Relaxed structures: Ti8CN4

In Ti8CN4, one Ti atom in 16 (3-fold site) was replaced by Mn, Nb or Bi. All runs used one cell of 26 atoms, in which the atoms and the lattice relaxed.

Ti8CN4 (R-3m), relaxed in PBEsol:
{"group": "R-3m", "cell": {"a": 5.946, "c": 14.55}, "sites": [["C", "3a", 0, 0, 0], ["N", "3b", 0, 0, 0.5], ["N", "9d", 0, 0.5, 0.5], ["Ti", "6c", 0, 0, 0.2459], ["Ti", "18h", 0.0062, 0.5031, 0.7541]]}

Mn substituting for Ti (3-fold site) in Ti8CN4 (R-3m), 1 in 16, spin-polarized, relaxed in PBEsol:
{"group": "R3m", "cell": {"a": 5.926, "c": 28.989}, "sites": [["C", "3a", 0, 0, 0.0002], ["C", "3a", 0, 0, 0.4996], ["Mn", "3a", 0, 0, 0.1207], ["N", "3a", 0, 0, 0.2493], ["N", "3a", 0, 0, 0.7501], ["N", "9b", 0.0009, 0.5004, 0.2499], ["N", "9b", 0.1669, 0.3338, 0.084], ["Ti", "3a", 0, 0, 0.3767], ["Ti", "3a", 0, 0, 0.6227], ["Ti", "3a", 0, 0, 0.8779], ["Ti", "9b", 0.0052, 0.5026, 0.1235], ["Ti", "9b", 0.0053, 0.5026, 0.6231], ["Ti", "9b", 0.1684, 0.3369, 0.2094], ["Ti", "9b", 0.1707, 0.3413, 0.7111]]}

Nb substituting for Ti (3-fold site) in Ti8CN4 (R-3m), 1 in 16, relaxed in PBEsol:
{"group": "R3m", "cell": {"a": 5.96, "c": 29.101}, "sites": [["C", "3a", 0, 0, 0.5002], ["C", "3a", 0, 0, 0], ["N", "3a", 0, 0, 0.2509], ["N", "3a", 0, 0, 0.7497], ["N", "9b", 0.1668, 0.3336, 0.5833], ["N", "9b", 0.1692, 0.3383, 0.0825], ["Nb", "3a", 0, 0, 0.1254], ["Ti", "3a", 0, 0, 0.3769], ["Ti", "3a", 0, 0, 0.6226], ["Ti", "3a", 0, 0, 0.8772], ["Ti", "9b", 0.0057, 0.5028, 0.123], ["Ti", "9b", 0.0071, 0.5035, 0.6228], ["Ti", "9b", 0.1696, 0.3391, 0.2104], ["Ti", "9b", 0.1699, 0.3397, 0.7103]]}

Bi substituting for Ti (3-fold site) in Ti8CN4 (R-3m), 1 in 16, relaxed in PBEsol:
{"group": "R3m", "cell": {"a": 5.946, "c": 30.274}, "sites": [["Bi", "3a", 0, 0, 0.1452], ["C", "3a", 0, 0, 0.4992], ["C", "3a", 0, 0, 0.9996], ["N", "3a", 0, 0, 0.2534], ["N", "3a", 0, 0, 0.7481], ["N", "9b", 0.1669, 0.3339, 0.5851], ["N", "9b", 0.1766, 0.3531, 0.0761], ["Ti", "3a", 0, 0, 0.3719], ["Ti", "3a", 0, 0, 0.6239], ["Ti", "3a", 0, 0, 0.8803], ["Ti", "9b", 0.0077, 0.5038, 0.6235], ["Ti", "9b", 0.0135, 0.5067, 0.1184], ["Ti", "9b", 0.172, 0.3439, 0.7091], ["Ti", "9b", 0.1738, 0.3475, 0.2139]]}
